Relaxed structures: Ba3GeS4

In Ba3GeS4, every S atom was replaced by O, Se or Te. Each began in the structure of Ba3GeS4, and the atoms and the lattice relaxed within its symmetry.

Ba3GeS4 (P4/mmm), unstable to distortion according to a learned potential, relaxed in HSE06 (VASP):
{"group": "P4/mmm", "cell": {"a": 4.414, "c": 12.362}, "sites": [["Ba", "1a", 0, 0, 0], ["Ba", "2h", 0.5, 0.5, 0.2616], ["Ge", "1b", 0, 0, 0.5], ["S", "1c", 0.5, 0.5, 0], ["S", "1d", 0.5, 0.5, 0.5], ["S", "2g", 0, 0, 0.27]]}

Ba3GeS4 (P4/mmm), unstable to distortion according to a learned potential, relaxed in rSCAN (VASP):
{"group": "P4/mmm", "cell": {"a": 4.424, "c": 12.384}, "sites": [["Ba", "1a", 0, 0, 0], ["Ba", "2h", 0.5, 0.5, 0.2614], ["Ge", "1b", 0, 0, 0.5], ["S", "1c", 0.5, 0.5, 0], ["S", "1d", 0.5, 0.5, 0.5], ["S", "2g", 0, 0, 0.2692]]}

Ba3GeO4 (P4/mmm), unstable to distortion according to a learned potential, relaxed in PBEsol (VASP):
{"group": "P4/mmm", "cell": {"a": 3.799, "c": 10.587}, "sites": [["Ba", "1a", 0, 0, 0], ["Ba", "2h", 0.5, 0.5, 0.2702], ["Ge", "1b", 0, 0, 0.5], ["O", "1c", 0.5, 0.5, 0], ["O", "1d", 0.5, 0.5, 0.5], ["O", "2g", 0, 0, 0.2823]]}

Ba3GeO4 (P4/mmm), unstable to distortion according to a learned potential, relaxed in r2SCAN (VASP):
{"group": "P4/mmm", "cell": {"a": 3.841, "c": 10.65}, "sites": [["Ba", "1a", 0, 0, 0], ["Ba", "2h", 0.5, 0.5, 0.2706], ["Ge", "1b", 0, 0, 0.5], ["O", "1c", 0.5, 0.5, 0], ["O", "1d", 0.5, 0.5, 0.5], ["O", "2g", 0, 0, 0.2828]]}

Ba3GeSe4 (P4/mmm), unstable to distortion according to a learned potential, relaxed in HSE06 (VASP):
{"group": "P4/mmm", "cell": {"a": 4.568, "c": 12.821}, "sites": [["Ba", "1a", 0, 0, 0], ["Ba", "2h", 0.5, 0.5, 0.2603], ["Ge", "1b", 0, 0, 0.5], ["Se", "1c", 0.5, 0.5, 0], ["Se", "1d", 0.5, 0.5, 0.5], ["Se", "2g", 0, 0, 0.2688]]}

Ba3GeSe4 (P4/mmm), unstable to distortion according to a learned potential, relaxed in PBEsol (VASP):
{"group": "P4/mmm", "cell": {"a": 4.514, "c": 12.684}, "sites": [["Ba", "1a", 0, 0, 0], ["Ba", "2h", 0.5, 0.5, 0.2594], ["Ge", "1b", 0, 0, 0.5], ["Se", "1c", 0.5, 0.5, 0], ["Se", "1d", 0.5, 0.5, 0.5], ["Se", "2g", 0, 0, 0.2678]]}

Ba3GeTe4 (P4/mmm), unstable to distortion according to a learned potential, relaxed in PBEsol (VASP):
{"group": "P4/mmm", "cell": {"a": 4.78, "c": 13.472}, "sites": [["Ba", "1a", 0, 0, 0], ["Ba", "2h", 0.5, 0.5, 0.2567], ["Ge", "1b", 0, 0, 0.5], ["Te", "1c", 0.5, 0.5, 0], ["Te", "1d", 0.5, 0.5, 0.5], ["Te", "2g", 0, 0, 0.2677]]}

Ba3GeTe4 (P4/mmm), unstable to distortion according to a learned potential, relaxed in r2SCAN (VASP):
{"group": "P4/mmm", "cell": {"a": 4.864, "c": 13.688}, "sites": [["Ba", "1a", 0, 0, 0], ["Ba", "2h", 0.5, 0.5, 0.2575], ["Ge", "1b", 0, 0, 0.5], ["Te", "1c", 0.5, 0.5, 0], ["Te", "1d", 0.5, 0.5, 0.5], ["Te", "2g", 0, 0, 0.2677]]}

Ba3GeTe4 (P4/mmm), unstable to distortion according to a learned potential, relaxed in rSCAN (VASP):
{"group": "P4/mmm", "cell": {"a": 4.865, "c": 13.693}, "sites": [["Ba", "1a", 0, 0, 0], ["Ba", "2h", 0.5, 0.5, 0.2575], ["Ge", "1b", 0, 0, 0.5], ["Te", "1c", 0.5, 0.5, 0], ["Te", "1d", 0.5, 0.5, 0.5], ["Te", "2g", 0, 0, 0.2676]]}

Ba3GeSe4 (P4/mmm), held on the lattice of Ba3GeS4, relaxed in HSE06 (VASP):
{"group": "P4/mmm", "cell": {"a": 4.413, "c": 12.362}, "sites": [["Ba", "1a", 0, 0, 0], ["Ba", "2h", 0.5, 0.5, 0.2576], ["Ge", "1b", 0, 0, 0.5], ["Se", "1c", 0.5, 0.5, 0], ["Se", "1d", 0.5, 0.5, 0.5], ["Se", "2g", 0, 0, 0.2673]]}

Ba3GeSe4 (P4/mmm), held on the lattice of Ba3GeS4, relaxed in PBEsol (VASP):
{"group": "P4/mmm", "cell": {"a": 4.364, "c": 12.237}, "sites": [["Ba", "1a", 0, 0, 0], ["Ba", "2h", 0.5, 0.5, 0.2571], ["Ge", "1b", 0, 0, 0.5], ["Se", "1c", 0.5, 0.5, 0], ["Se", "1d", 0.5, 0.5, 0.5], ["Se", "2g", 0, 0, 0.2666]]}

Ba3GeSe4 (P4/mmm), held on the lattice of Ba3GeS4, relaxed in r2SCAN (VASP):
{"group": "P4/mmm", "cell": {"a": 4.428, "c": 12.396}, "sites": [["Ba", "1a", 0, 0, 0], ["Ba", "2h", 0.5, 0.5, 0.2576], ["Ge", "1b", 0, 0, 0.5], ["Se", "1c", 0.5, 0.5, 0], ["Se", "1d", 0.5, 0.5, 0.5], ["Se", "2g", 0, 0, 0.2669]]}
